Relaxed structures: V3NiO8

One point defect at a time was put into V3NiO8: O vacancy (site 1 of 4); Ni-on-V antisite (site 1 of 2); H interstitial. The perfect cell has 24 atoms. Its lattice was held, and the atoms relaxed.

V3NiO8 (C2), spin-polarized, relaxed in PBEsol:
{"group": "C2", "cell": {"a": 8.166, "b": 8.212, "c": 7.602, "beta": 91.14}, "sites": [["Ni", "2a", 0, 0.9578, 0], ["O", "4c", 0.1016, 0.8213, 0.8436], ["O", "4c", 0.1217, 0.538, 0.6315], ["O", "4c", 0.1229, 0.2945, 0.3749], ["O", "4c", 0.1672, 0.0969, 0.0753], ["V", "2b", 0, 0.4164, 0.5], ["V", "4c", 0.2324, 0.6888, 0.7626]]}

A neutral O vacancy (site 1 of 4) in V3NiO8 (C2), 24-atom cell, spin-polarized, relaxed in PBEsol:
23
Lattice="8.1627 0 0.2392 0 -8.2123 0 4.1534 4.1062 -7.4825" pbc="T T T"
Ni 8.269 0.623 -7.332
Ni 12.207 -3.629 -7.219
O 5.299 -2.582 -6.569
O 7.197 -0.695 -6.576
O 10.965 -4.48 -6.134
O 9.066 1.805 -6.14
V 6.25 -1.634 -5.613
V 10.113 2.674 -5.208
O 7.4 -2.775 -4.718
O 5.167 -0.516 -4.613
O 3.084 1.57 -4.541
V 8.378 -3.753 -3.712
V 4.14 0.507 -3.666
O 7.459 -4.87 -2.814
O 9.462 -2.841 -2.761
O 3.121 -0.499 -2.712
O 5.121 1.504 -2.662
V 1.991 -1.601 -1.818
V 6.187 -5.595 -1.696
O 0.801 -0.728 -1.06
O 5.308 -4.406 -0.942
O 2.868 -2.403 -0.685
O 6.974 -6.479 -0.561

A neutral Ni-on-V antisite (site 1 of 2) in V3NiO8 (C2), 24-atom cell, spin-polarized, relaxed in PBEsol:
{"group": "C2", "cell": {"a": 17.116, "b": 8.212, "c": 8.166, "beta": 117.36}, "sites": [["Ni", "2b", 0, 0.1658, 0.5], ["Ni", "4c", 0.2475, 0.7047, 0.7535], ["O", "4c", 0.0608, 0.552, 0.187], ["O", "4c", 0.065, 0.2981, 0.4293], ["O", "4c", 0.0655, 0.0257, 0.6881], ["O", "4c", 0.067, 0.7919, 0.9503], ["O", "4c", 0.1665, 0.083, 0.0644], ["O", "4c", 0.1747, 0.564, 0.5742], ["O", "4c", 0.2068, 0.344, 0.3564], ["O", "4c", 0.2142, 0.8432, 0.889], ["V", "2a", 0, 0.6713, 0], ["V", "4c", 0.1291, 0.435, 0.3945], ["V", "4c", 0.1303, 0.9431, 0.8957]]}
